Cubic Ti4Ni3PtSi4 from first principles

This crystal was derived from TiNiSi (F-43m; itself made from NiSi2 by substitution) by replacing 25% of the Ni by Pt in an ordered pattern.

We optimised the atoms and lattice with plane-wave PBE in VASP, keeping the symmetry. We then ran TASK (GPAW) on the result. For comparison we relaxed it with the machine-learned potential PET-OMat-S.

Computing times, on virtual CPUs of a shared server
Method | k-points | One run
PBE (VASP) | 4×4×4 | not given
TASK (GPAW) | 4×4×4 | 9.8 min on 2 CPUs
PET-OMat-S | n/a | under 1 s on 1 CPU
One run is the wall time to compute the 12-atom cell from scratch, at fixed geometry with those k-points, plus any analysis of its bands, orbitals and charges, which differs between methods.

The properties listed below are for a state with no moment on Ni. Spin-orbit coupling is left out of the properties listed below, though the crystal holds Pt.

The crystal is cubic (P-43m). Its primitive cell in fractional coordinates:
a, b, c = 5.663, 5.663, 5.663 Å; α, β, γ = 90°, 90°, 90°
Si 0.2535 0.2535 0.2535
Si 0.2535 0.7465 0.7465
Si 0.7465 0.2535 0.7465
Si 0.7465 0.7465 0.2535
Ti 0.7399 0.7399 0.7399
Ti 0.7399 0.2601 0.2601
Ti 0.2601 0.7399 0.2601
Ti 0.2601 0.2601 0.7399
Pt 0 0 0
Ni 0 0.5 0.5
Ni 0.5 0 0.5
Ni 0.5 0.5 0

At 0 K, PBE finds no imaginary vibration at the zone centre. Its PBE energy of mixing from TiNiSi and TiPtSi in the F-43m structure is +15 meV/atom.

Property | Method and value
Band gap (eV) | PBE gives 0.42, TASK gives 0.61
Formation energy (eV/atom) | PBE gives −0.792, PET-OMat-S gives −0.791
Volume per atom (Å³) | PBE gives 15.14, PET-OMat-S gives 15.14
Bulk modulus (GPa) | PBE gives 158, PET-OMat-S gives 156
Harmonic-mean electron mass (m_e) | PBE gives 0.860, TASK gives 0.888

In PBE the gap is direct in this ordered cell; the valence edge is mainly Ti d; the conduction edge is mainly Ni d and Ti d.